Relaxed structures: TiVGe4

A uniaxial stress strained TiVGe4 along [010]. Positive strain is tensile. Indices refer to the conventional cell of the ordered crystal (F222). The atoms and the rest of the lattice relaxed, so that the only stress is the imposed one.

TiVGe4 (F222), relaxed in r2SCAN (our DFT code):
{"group": "F222", "cell": {"a": 4.925, "b": 8.507, "c": 8.659}, "sites": [["Ge", "8f", 0, 0.1668, 0], ["Ge", "8i", 0.25, 0.085, 0.25], ["Ti", "4d", 0.25, 0.25, 0.75], ["V", "4b", 0, 0, 0.5]]}

TiVGe4 (F222), +1% uniaxial strain along [010], relaxed in r2SCAN (our DFT code):
{"group": "F222", "cell": {"a": 4.921, "b": 8.592, "c": 8.647}, "sites": [["Ge", "8f", 0, 0.1663, 0], ["Ge", "8i", 0.25, 0.085, 0.25], ["Ti", "4d", 0.25, 0.25, 0.75], ["V", "4b", 0, 0, 0.5]]}

TiVGe4 (F222), +1% uniaxial strain along [010], relaxed in PBEsol (VASP):
{"group": "F222", "cell": {"a": 4.894, "b": 8.502, "c": 8.633}, "sites": [["Ge", "8f", 0, 0.1675, 0], ["Ge", "8i", 0.25, 0.0839, 0.25], ["Ti", "4d", 0.25, 0.25, 0.75], ["V", "4b", 0, 0, 0.5]]}

TiVGe4 (F222), +2% uniaxial strain along [010], relaxed in r2SCAN (our DFT code):
{"group": "F222", "cell": {"a": 4.917, "b": 8.635, "c": 8.677}, "sites": [["Ge", "8g", 0, 0, 0.1658], ["Ge", "8h", 0.25, 0.25, 0.5852], ["Ti", "4c", 0.25, 0.25, 0.25], ["V", "4b", 0, 0, 0.5]]}

TiVGe4 (F222), +2% uniaxial strain along [010], relaxed in PBEsol (VASP):
{"group": "F222", "cell": {"a": 4.889, "b": 8.586, "c": 8.623}, "sites": [["Ge", "8f", 0, 0.1671, 0], ["Ge", "8i", 0.25, 0.0839, 0.25], ["Ti", "4d", 0.25, 0.25, 0.75], ["V", "4b", 0, 0, 0.5]]}

TiVGe4 (F222), +3% uniaxial strain along [010], relaxed in r2SCAN (our DFT code):
{"group": "F222", "cell": {"a": 4.912, "b": 8.624, "c": 8.762}, "sites": [["Ge", "8g", 0, 0, 0.1651], ["Ge", "8h", 0.25, 0.25, 0.5853], ["Ti", "4c", 0.25, 0.25, 0.25], ["V", "4b", 0, 0, 0.5]]}

TiVGe4 (F222), +3% uniaxial strain along [010], relaxed in PBEsol (VASP):
{"group": "F222", "cell": {"a": 4.884, "b": 8.613, "c": 8.671}, "sites": [["Ge", "8g", 0, 0, 0.1666], ["Ge", "8h", 0.25, 0.25, 0.5839], ["Ti", "4c", 0.25, 0.25, 0.25], ["V", "4b", 0, 0, 0.5]]}

TiVGe4 (F222), +3% uniaxial strain along [010], other dimensions held, relaxed in r2SCAN (our DFT code):
{"group": "F222", "cell": {"a": 4.925, "b": 8.66, "c": 8.762}, "sites": [["Ge", "8g", 0, 0, 0.1652], ["Ge", "8h", 0.25, 0.25, 0.5854], ["Ti", "4c", 0.25, 0.25, 0.25], ["V", "4b", 0, 0, 0.5]]}

TiVGe4 (F222), +3% uniaxial strain along [010], other dimensions held, relaxed in PBEsol (VASP):
{"group": "F222", "cell": {"a": 4.899, "b": 8.643, "c": 8.671}, "sites": [["Ge", "8g", 0, 0, 0.1667], ["Ge", "8h", 0.25, 0.25, 0.5839], ["Ti", "4c", 0.25, 0.25, 0.25], ["V", "4b", 0, 0, 0.5]]}
